BP2N (Pmm2)

BP2N was derived from BC2N (Pmm2) by replacing C by P.

We optimised the atoms and lattice with plane-wave PBE in GPAW, keeping the symmetry.

Computing times, on virtual CPUs of a shared server
Method | k-points | One run
PBE (GPAW) | 11×11×8 | 1.9 min on 2 CPUs
r2SCAN (GPAW) | 11×11×8 | 2.8 min on 4 CPUs
HSE06 (VASP) | 6×6×5 | not given
One run is the wall time to compute the 4-atom cell from scratch, at fixed geometry with those k-points, plus any analysis of its bands, orbitals and charges, which differs between methods.

The cell's proportions changed by 35% as it relaxed. A machine-learned potential finds that this structure, once disturbed, distorts and gains at least 559 meV per atom. The density of states is a broadened average over interpolated bands, and can be 20% or more from the value at the Fermi level itself. The formation energy's elemental references include orthorhombic P. The Fermi velocity is from interpolated bands, which at times puts it 10 to 20% too low.

The crystal is orthorhombic, Pmm2 (No. 25), with a = 2.899 Å, b = 3.747 Å, c = 3.952 Å. Its sites are B 1b (0, 1/2, 0.830); P 1a (0, 0, 0.063), 1c (1/2, 0, 0.486); N 1d (1/2, 1/2, 0.620).

At 0 K, PBE finds it unstable against strain. In PBE it is unstable against its elements.

Property | PBE
Formation energy (eV/atom) | 0.350
Volume per atom (Å³) | 10.73
Density of states at E_F (states/eV per atom) | 0.20
Highest phonon at Γ (cm⁻¹) | 708
Mean Fermi velocity (10⁵ m/s) | 6.3

It has no band gap in PBE, and the states at the Fermi level are mainly P p, P s and N p. Local-orbital PBE in the program SIESTA disagrees on the formation energy, giving 0.225 eV/atom. The machine-learned potential MACE-MPA-0 has no result, as its cell changes shape by over a third as it relaxes.